Ga6As2PSb3 (P31m)

This crystal was derived from Ga2AsSb (P3m1; itself made from GaAs by substitution) by replacing 33.3% of the As by P in an ordered pattern.

Structure relaxed by PBE in our DFT code. Relaxed separately: the machine-learned potential MACE-MPA-0.

Computing times, on virtual CPUs of a shared Intel Xeon (Granite Rapids) server
Method | k-points | One run
PBE (our DFT code) | 5×5×5 | 2.7 min on 1 CPU
r2SCAN (VASP) | 5×5×5 | not given
HSE06 (our DFT code) | 3×3×3 | 90 s on 8 CPUs
MACE-MPA-0 | n/a | under 1 s on 1 CPU
One run is the wall time to compute the 12-atom cell from scratch, at fixed geometry with those k-points, plus any analysis of its bands, orbitals and charges, which differs between methods.

The density of states is a broadened average over interpolated bands, and can be 20% or more from the value at the Fermi level itself. The formation energy's elemental references include orthorhombic P.

Method | Formation energy (eV/atom) | Volume per atom (Å³) | Bulk modulus (GPa) | Density of states within 0.4 eV of E_F (states/eV per atom)
PBE | −0.210 | 26.29 | n/a | 0.06
MACE-MPA-0 | −0.230 | 26.31 | 56 | n/a

It has no band gap in PBE.

At 0 K, MACE-MPA-0 finds no imaginary vibration in a supercell of 24 atoms.

The crystal is trigonal (P31m). Its primitive cell in fractional coordinates:
a, b, c = 6.916, 7.258, 7.258 Å; α, β, γ = 120°, 90°, 90°
Ga 0.0275 0.3333 0
Ga 0.013 0.6667 0.6667
Ga 0.013 0 0.3333
Ga 0.4833 0.0098 0.6764
Ga 0.4833 0.3333 0.3236
Ga 0.4833 0.6569 0
P 0.3746 0.3333 0
As 0.3739 0.6667 0.6667
As 0.3739 0 0.3333
Sb 0.8728 0.0035 0.6701
Sb 0.8728 0.3333 0.3299
Sb 0.8728 0.6632 0